Al3PAs2 (I4/mmm)

This crystal was derived from In3PAs2 (I4/mmm; itself made from InAs by substitution) by replacing In by Al.

The geometry is from r2SCAN (VASP, 450 eV cutoff) under symmetry constraints. Values from PBEsol (VASP) and the machine-learned potential MACE-MPA-0 follow a separate relaxation.

Computing times, on virtual CPUs of a shared Intel Xeon server
Method | k-points | One run
r2SCAN (VASP) | 11×11×11 | not given
r2SCAN (GPAW) | 11×11×11 | 5.5 min on 8 CPUs
PBEsol (VASP) | 11×11×11 | not given
TM (VASP) | 11×11×11 | not given
LAK (VASP) | 11×11×11 | not given
HSE06 (VASP) | 10×10×10 | not given
MACE-MPA-0 | n/a | under 1 s on 1 CPU
One run is the wall time to compute the 6-atom cell from scratch, at fixed geometry with those k-points, plus any analysis of its bands, orbitals and charges, which differs between methods. HSE06 (VASP) takes its exact exchange from every second k-point along each axis.

The formation energy's elemental references include orthorhombic P. The density of states is a broadened average over interpolated bands, and can be 20% or more from the value at the Fermi level itself.

Formation energy (eV/atom): r2SCAN gives −0.293, PBEsol gives −0.268, MACE-MPA-0 gives −0.253
Volume per atom (Å³): r2SCAN gives 17.46, PBEsol gives 17.39, MACE-MPA-0 gives 17.63
Bulk modulus (GPa): PBEsol gives 95, MACE-MPA-0 gives 87
Density of states at E_F (states/eV per atom): r2SCAN gives 0.34, PBEsol gives 0.38
Highest phonon at Γ (cm⁻¹): PBEsol gives 290, MACE-MPA-0 gives 264

It has no band gap in r2SCAN. It has none in HSE06 either.

At 0 K, PBEsol finds no imaginary vibration at the zone centre.

The crystal is tetragonal, I4/mmm (No. 139), with a = 3.667 Å, c = 15.577 Å. Its sites are P 2b (0, 0, 1/2); As 4e (0, 0, 0.1672); Al 4e (0, 0, 0.3394), 2a (0, 0, 0).